Computed properties of WNb2AlC2 (P3m1)

This crystal was built from TiNb2AlC2 (P3m1; itself made from Nb3AlC2 by substitution) by replacing Ti by W.

Method
Our DFT code relaxed the cell in r2SCAN, with our DFT code's soft PAW datasets, plane waves to 500 eV, Gaussian smearing of 0.1 eV. That geometry also served for the hybrid HSE06 (our DFT code). A copy was also relaxed with PBEsol (our DFT code) and the machine-learned potential PET-OMat-S.

Computing times, on virtual CPUs of a shared Intel Xeon server
Method | k-points | One run
r2SCAN (our DFT code) | 12×12×2 | 2.6 min on 1 CPU
r2SCAN (VASP) | 12×12×2 | not given
PBEsol (our DFT code) | 12×12×2 | 79 s on 1 CPU
LAK (VASP) | 12×12×2 | not given
TM (VASP) | 12×12×2 | not given
HSE06 (our DFT code) | 11×11×2 | 2.6 min on 6 CPUs
HSEsol (our DFT code) | 11×11×2 | 2.8 min on 6 CPUs
PET-OMat-S | n/a | under 1 s on 1 CPU
One run is the wall time to compute the 12-atom cell from scratch, at fixed geometry with those k-points, plus any analysis of its bands, orbitals and charges, which differs between methods.

The formation energy's elemental references include diamond-cubic C. HSE06 tends to make a metal's bands too wide and its moments too large, so a GGA is often nearer to measurement. The density of states is a broadened average over interpolated bands, and can be 20% or more from the value at the Fermi level itself.

Structure
Trigonal, P3m1 (No. 156), with a = 3.083 Å, c = 19.071 Å
C 1b (1/3, 2/3, 0.4337), 1c (2/3, 1/3, 0.9323), 1b (1/3, 2/3, 0.0646), 1c (2/3, 1/3, 0.5736)
Al 1a (0, 0, 0.7474), 1a (0, 0, 0.2491)
W 1b (1/3, 2/3, 0.6341), 1a (0, 0, 0.9984)
Nb 1c (2/3, 1/3, 0.3674), 1b (1/3, 2/3, 0.8667), 1c (2/3, 1/3, 0.1303), 1a (0, 0, 0.5024)

Properties
Property | r2SCAN | HSE06 | PBEsol | PET-OMat-S
Formation energy (eV/atom) | −0.414 | n/a | −0.403 | −0.339
Volume per atom (Å³) | 13.08 | n/a | 12.87 | 13.31
Bulk modulus (GPa) | n/a | n/a | 229 | 203
Density of states within 0.4 eV of E_F (states/eV per atom) | 0.40 | 0.35 | 0.41 | n/a
Shear modulus (GPa) | n/a | n/a | 140 | 112
Debye temperature from elasticity (K) | n/a | n/a | 555 | 501

It has no band gap in r2SCAN, and the states at the Fermi level are mainly Nb d and W d. It has none in HSE06 or HSEsol either.

Stability
At 0 K, PET-OMat-S finds no imaginary vibration in a supercell of 48 atoms.